Relaxed structures: Al2Cu

Films of Al2Cu with (101) faces were cut to different thicknesses. Each has the bulk's composition, and bare surfaces. The in-plane lattice was held at the bulk's, and all atoms relaxed.

The (101) surface of Al2Cu (I4/mcm), 5.6 Å film, relaxed in PBEsol (GPAW):
9
Lattice="4.8935 -0.0003 0 -1.1765 4.75 0 0 0 17.4272" pbc="T T F"
Al 1.501 1.156 6.602
Cu 0.546 3.508 6.819
Al 2.98 4.136 7.167
Al 4.197 1.875 8.289
Cu 1.802 2.497 8.714
Al 0.623 4.673 9.138
Al 3.109 4.034 10.26
Cu 3.086 1.521 10.609
Al 0.573 1.882 10.825

The (101) surface of Al2Cu (I4/mcm), 7.5 Å film, relaxed in PBEsol (GPAW):
12
Lattice="4.8935 -0.0003 0 -1.1765 4.75 0 0 0 19.2981" pbc="T T F"
Al 1.426 1.113 6.545
Cu 0.496 3.454 6.817
Al 2.949 4.087 7.171
Al 4.165 1.794 8.33
Cu 1.727 2.46 8.707
Al 0.506 4.672 9.081
Al 3.022 4.055 10.217
Cu 2.978 1.517 10.591
Al 0.54 2.182 10.968
Al 0.579 4.64 12.127
Cu 4.209 0.523 12.481
Al 3.278 2.864 12.753

The (101) surface of Al2Cu (I4/mcm), 9.4 Å film, relaxed in PBEsol (GPAW):
15
Lattice="4.8935 -0.0003 0 -1.1765 4.75 0 0 0 21.169" pbc="T T F"
Al 1.341 1.195 6.521
Cu 0.498 3.521 6.818
Al 2.938 4.134 7.169
Al 4.167 1.853 8.324
Cu 1.741 2.516 8.716
Al 0.524 4.732 9.05
Al 3.046 4.105 10.237
Cu 2.978 1.576 10.585
Al 0.523 2.25 10.932
Al 0.561 4.703 12.119
Cu 4.187 0.602 12.453
Al 2.961 2.797 12.845
Al 0.578 2.152 14
Cu -0.608 4.387 14.351
Al 1.825 4.645 14.648
